Tetragonal MoGeNi from first principles

MoGeNi was modelled from WGeSi (I4mm; itself made from WSi2 by substitution) by replacing W by Mo, then replacing Si by Ni.

We optimised the atoms and lattice with plane-wave PBEsol in GPAW, keeping the symmetry. We then ran LAK (VASP) on the result. For comparison we relaxed it with the machine-learned potential MACE-MPA-0 and optB86b-vdW (VASP).

Computing times, on virtual CPUs of a shared server
Method | k-points | One run
PBEsol (GPAW) | 11×11×11 | 97 s on 2 CPUs
optB86b-vdW (VASP) | 11×11×11 | not given
LAK (VASP) | 11×11×11 | not given
MACE-MPA-0 | n/a | under 1 s on 1 CPU
One run is the wall time to compute the 3-atom cell from scratch, at fixed geometry with those k-points, plus any analysis of its bands, orbitals and charges, which differs between methods.

The cell's proportions changed by 35% as it relaxed. A machine-learned potential finds that this structure, once disturbed, distorts and gains at least 35 meV per atom. The density of states is a broadened average over interpolated bands, and can be 20% or more from the value at the Fermi level itself. The properties listed below are for a state with no moment on Ni. The Fermi velocity is from interpolated bands, which at times puts it 10 to 20% too low.

The crystal is tetragonal, I4mm (No. 107), with a = 2.875 Å, c = 9.570 Å. Its sites are Ni 2a (0, 0, 0.678); Ge 2a (0, 0, 0.317); Mo 2a (0, 0, 0.005).

At 0 K, MACE-MPA-0 finds it unstable, with imaginary vibration in a supercell of 24 atoms (down to 69i cm⁻¹).

Formation energy (eV/atom): PBEsol gives −0.030, MACE-MPA-0 gives −0.010, optB86b-vdW gives 0.015
Volume per atom (Å³): PBEsol gives 13.18, MACE-MPA-0 gives 13.22, optB86b-vdW gives 13.47
Bulk modulus (GPa): MACE-MPA-0 gives 176
Density of states at E_F (states/eV per atom): PBEsol gives 0.72, LAK gives 0.49, optB86b-vdW gives 0.64
Mean Fermi velocity (10⁵ m/s): PBEsol gives 2.7, LAK gives 3.5, optB86b-vdW gives 2.6

It has no band gap in PBEsol, and the states at the Fermi level are mainly Mo d and Ni d. Local-orbital PBE in the program CP2K has no result, as it relaxes the crystal to another structure.